Trigonal Ca4MgIn3 from first principles

Ca4MgIn3 was modelled from Sr4MgIn3 (R-3m) by replacing Sr by Ca.

How was it computed?
The geometry is from r2SCAN (our DFT code, 500 eV cutoff) under symmetry constraints. Values from the hybrid HSE12s+SOC (our DFT code), PBEsol (our DFT code) and the machine-learned potential PET-OMat-S follow a separate relaxation.

Computing times, on virtual CPUs of a shared AMD EPYC server
Method | k-points | One run
r2SCAN (our DFT code) | 8×8×8 | 1.8 min on 1 CPU
PBEsol (our DFT code) | 8×8×8 | 78 s on 1 CPU
mBEEF (VASP) | 8×8×8 | not given
r2SCAN+SOC (our DFT code) | 8×8×8 | 1.9 min on 2 CPUs
HSE12s+SOC (our DFT code) | 7×7×7 | 4.7 min on 16 CPUs
PET-OMat-S | n/a | under 1 s on 1 CPU
One run is the wall time to compute the 8-atom cell from scratch, at fixed geometry with those k-points, plus any analysis of its bands, orbitals and charges, which differs between methods.

HSE12s+SOC tends to make a metal's bands too wide and its moments too large, so a GGA is often nearer to measurement. HSE12s is a refit of the screened hybrid HSE06, with more exact exchange of half the range. The density of states is a broadened average over interpolated bands, and can be 20% or more from the value at the Fermi level itself.

Where are the atoms?
The crystal is trigonal (R-3m). Its primitive cell in JSON:
{"lattice_angstrom": [[-2.7268, 4.7229, 0.0], [2.7268, 4.7229, 0.0], [-2.7268, -1.5743, -8.9211]], "species": ["Mg", "Ca", "Ca", "Ca", "Ca", "In", "In", "In"], "fractional": [[0.0, 0.0, 0.0], [0.1273, 0.7454, 0.618], [0.8727, 0.2546, 0.382], [0.3777, 0.2446, 0.8669], [0.6223, 0.7554, 0.1331], [0.5, 0.0, 0.5], [0.2543, 0.4913, 0.237], [0.7457, 0.5087, 0.763]]}

What is known of its stability?
At 0 K, PBEsol finds no imaginary vibration at the zone centre.

What does the calculation predict?
Property | r2SCAN | HSE12s+SOC | PBEsol | PET-OMat-S
Formation energy (eV/atom) | −0.477 | n/a | −0.427 | −0.402
Volume per atom (Å³) | 28.72 | 29.33 | 27.74 | 29.07
Bulk modulus (GPa) | 35 | n/a | 36 | 32
Density of states within 0.4 eV of E_F (states/eV per atom) | 0.47 | 0.42 | 0.52 | n/a
Shear modulus (GPa) | 23 | n/a | 22 | 18
Debye temperature from elasticity (K) | 263 | n/a | 259 | 237

It has no band gap in r2SCAN. It has none in HSE12s+SOC either.